Relaxed structures: Zr2TaRu6In3

In Zr2TaRu6In3, every In atom was replaced by Al, Zn or Sn. Each began in the structure of Zr2TaRu6In3, and the atoms and the lattice relaxed within its symmetry.

Zr2TaRu6In3 (Cmmm), relaxed in HSE12s:
{"group": "Cmmm", "cell": {"a": 4.523, "b": 13.575, "c": 6.383}, "sites": [["In", "2c", 0, 0.5, 0.5], ["In", "4j", 0, 0.1675, 0.5], ["Ru", "4k", 0, 0, 0.2386], ["Ru", "8n", 0, 0.3369, 0.2423], ["Ta", "2b", 0, 0.5, 0], ["Zr", "4i", 0, 0.1663, 0]]}

Zr2TaRu6Al3 (Cmmm), relaxed in PBEsol:
{"group": "Cmmm", "cell": {"a": 4.412, "b": 13.234, "c": 6.102}, "sites": [["Al", "2c", 0, 0.5, 0.5], ["Al", "4j", 0, 0.1666, 0.5], ["Ru", "4k", 0, 0, 0.2592], ["Ru", "8n", 0, 0.3361, 0.2622], ["Ta", "2b", 0, 0.5, 0], ["Zr", "4i", 0, 0.1663, 0]]}

Zr2TaRu6Al3 (Cmmm), relaxed in r2SCAN+SOC:
{"group": "Cmmm", "cell": {"a": 4.432, "b": 13.294, "c": 6.139}, "sites": [["Al", "2d", 0, 0, 0.5], ["Al", "4j", 0, 0.3336, 0.5], ["Ru", "4l", 0, 0.5, 0.2593], ["Ru", "8n", 0, 0.1637, 0.2628], ["Ta", "2a", 0, 0, 0], ["Zr", "4i", 0, 0.3337, 0]]}

Zr2TaRu6Al3 (Cmmm), relaxed in HSE06:
{"group": "Cmmm", "cell": {"a": 4.417, "b": 13.248, "c": 6.117}, "sites": [["Al", "2c", 0, 0.5, 0.5], ["Al", "4j", 0, 0.1664, 0.5], ["Ru", "4k", 0, 0, 0.2584], ["Ru", "8n", 0, 0.3362, 0.2619], ["Ta", "2b", 0, 0.5, 0], ["Zr", "4i", 0, 0.1664, 0]]}

Zr2TaRu6Al3 (Cmmm), relaxed in HSE12s:
{"group": "Cmmm", "cell": {"a": 4.408, "b": 13.22, "c": 6.105}, "sites": [["Al", "2d", 0, 0, 0.5], ["Al", "4j", 0, 0.3336, 0.5], ["Ru", "4l", 0, 0.5, 0.2579], ["Ru", "8n", 0, 0.1638, 0.2616], ["Ta", "2a", 0, 0, 0], ["Zr", "4i", 0, 0.3336, 0]]}

Zr2TaRu6Zn3 (Cmmm), relaxed in PBEsol:
{"group": "Cmmm", "cell": {"a": 4.474, "b": 13.437, "c": 5.902}, "sites": [["Ru", "4k", 0, 0, 0.2617], ["Ru", "8n", 0, 0.3369, 0.2653], ["Ta", "2b", 0, 0.5, 0], ["Zn", "2c", 0, 0.5, 0.5], ["Zn", "4j", 0, 0.1678, 0.5], ["Zr", "4i", 0, 0.1662, 0]]}

Zr2TaRu6Zn3 (Cmmm), relaxed in r2SCAN+SOC:
{"group": "Cmmm", "cell": {"a": 4.498, "b": 13.515, "c": 5.941}, "sites": [["Ru", "4k", 0, 0, 0.2612], ["Ru", "8n", 0, 0.3372, 0.2661], ["Ta", "2b", 0, 0.5, 0], ["Zn", "2c", 0, 0.5, 0.5], ["Zn", "4j", 0, 0.1676, 0.5], ["Zr", "4i", 0, 0.1661, 0]]}

Zr2TaRu6Zn3 (Cmmm), relaxed in HSE06:
{"group": "Cmmm", "cell": {"a": 4.478, "b": 13.456, "c": 5.97}, "sites": [["Ru", "4k", 0, 0, 0.257], ["Ru", "8n", 0, 0.3372, 0.2623], ["Ta", "2b", 0, 0.5, 0], ["Zn", "2c", 0, 0.5, 0.5], ["Zn", "4j", 0, 0.1675, 0.5], ["Zr", "4i", 0, 0.1663, 0]]}

Zr2TaRu6Zn3 (Cmmm), relaxed in HSE12s:
{"group": "Cmmm", "cell": {"a": 4.468, "b": 13.422, "c": 5.984}, "sites": [["Ru", "4k", 0, 0, 0.2552], ["Ru", "8n", 0, 0.3371, 0.2598], ["Ta", "2b", 0, 0.5, 0], ["Zn", "2c", 0, 0.5, 0.5], ["Zn", "4j", 0, 0.1677, 0.5], ["Zr", "4i", 0, 0.1663, 0]]}

Zr2TaRu6Sn3 (Cmmm), relaxed in PBEsol:
{"group": "Cmmm", "cell": {"a": 4.586, "b": 13.838, "c": 6.185}, "sites": [["Ru", "4k", 0, 0, 0.2452], ["Ru", "8n", 0, 0.3402, 0.2494], ["Sn", "2c", 0, 0.5, 0.5], ["Sn", "4j", 0, 0.1684, 0.5], ["Ta", "2b", 0, 0.5, 0], ["Zr", "4i", 0, 0.167, 0]]}

Zr2TaRu6Sn3 (Cmmm), relaxed in r2SCAN+SOC:
{"group": "Cmmm", "cell": {"a": 4.607, "b": 13.918, "c": 6.224}, "sites": [["Ru", "4k", 0, 0, 0.2452], ["Ru", "8n", 0, 0.3408, 0.2499], ["Sn", "2c", 0, 0.5, 0.5], ["Sn", "4j", 0, 0.1685, 0.5], ["Ta", "2b", 0, 0.5, 0], ["Zr", "4i", 0, 0.167, 0]]}

Zr2TaRu6Sn3 (Cmmm), relaxed in HSE06:
{"group": "Cmmm", "cell": {"a": 4.576, "b": 13.88, "c": 6.209}, "sites": [["Ru", "4l", 0, 0.5, 0.2445], ["Ru", "8n", 0, 0.1577, 0.2498], ["Sn", "2d", 0, 0, 0.5], ["Sn", "4j", 0, 0.331, 0.5], ["Ta", "2a", 0, 0, 0], ["Zr", "4i", 0, 0.3328, 0]]}

Zr2TaRu6Sn3 (Cmmm), relaxed in HSE12s:
{"group": "Cmmm", "cell": {"a": 4.563, "b": 13.848, "c": 6.2}, "sites": [["Ru", "4l", 0, 0.5, 0.2444], ["Ru", "8n", 0, 0.1575, 0.2497], ["Sn", "2d", 0, 0, 0.5], ["Sn", "4j", 0, 0.3309, 0.5], ["Ta", "2a", 0, 0, 0], ["Zr", "4i", 0, 0.3328, 0]]}

Zr2TaRu6Al3 (Cmmm), held on the lattice of Zr2TaRu6In3, relaxed in r2SCAN:
{"group": "Cmmm", "cell": {"a": 4.554, "b": 13.667, "c": 6.39}, "sites": [["Al", "2c", 0, 0.5, 0.5], ["Al", "4j", 0, 0.1658, 0.5], ["Ru", "4k", 0, 0, 0.2552], ["Ru", "8n", 0, 0.3373, 0.2605], ["Ta", "2b", 0, 0.5, 0], ["Zr", "4i", 0, 0.1659, 0]]}

Zr2TaRu6Al3 (Cmmm), held on the lattice of Zr2TaRu6In3, relaxed in PBEsol:
{"group": "Cmmm", "cell": {"a": 4.529, "b": 13.593, "c": 6.342}, "sites": [["Al", "2c", 0, 0.5, 0.5], ["Al", "4j", 0, 0.1662, 0.5], ["Ru", "4k", 0, 0, 0.2554], ["Ru", "8n", 0, 0.3371, 0.26], ["Ta", "2b", 0, 0.5, 0], ["Zr", "4i", 0, 0.1659, 0]]}

Zr2TaRu6Al3 (Cmmm), held on the lattice of Zr2TaRu6In3, relaxed in r2SCAN+SOC:
{"group": "Cmmm", "cell": {"a": 4.552, "b": 13.665, "c": 6.391}, "sites": [["Al", "2d", 0, 0, 0.5], ["Al", "4j", 0, 0.3342, 0.5], ["Ru", "4l", 0, 0.5, 0.2553], ["Ru", "8n", 0, 0.1627, 0.2606], ["Ta", "2a", 0, 0, 0], ["Zr", "4i", 0, 0.3342, 0]]}

Zr2TaRu6Al3 (Cmmm), held on the lattice of Zr2TaRu6In3, relaxed in HSE06:
{"group": "Cmmm", "cell": {"a": 4.533, "b": 13.605, "c": 6.386}, "sites": [["Al", "2c", 0, 0.5, 0.5], ["Al", "4j", 0, 0.1659, 0.5], ["Ru", "4k", 0, 0, 0.2537], ["Ru", "8n", 0, 0.3371, 0.259], ["Ta", "2b", 0, 0.5, 0], ["Zr", "4i", 0, 0.166, 0]]}

Zr2TaRu6Al3 (Cmmm), held on the lattice of Zr2TaRu6In3, relaxed in HSE12s:
{"group": "Cmmm", "cell": {"a": 4.523, "b": 13.575, "c": 6.384}, "sites": [["Al", "2c", 0, 0.5, 0.5], ["Al", "4j", 0, 0.166, 0.5], ["Ru", "4k", 0, 0, 0.2529], ["Ru", "8n", 0, 0.3372, 0.2584], ["Ta", "2b", 0, 0.5, 0], ["Zr", "4i", 0, 0.166, 0]]}
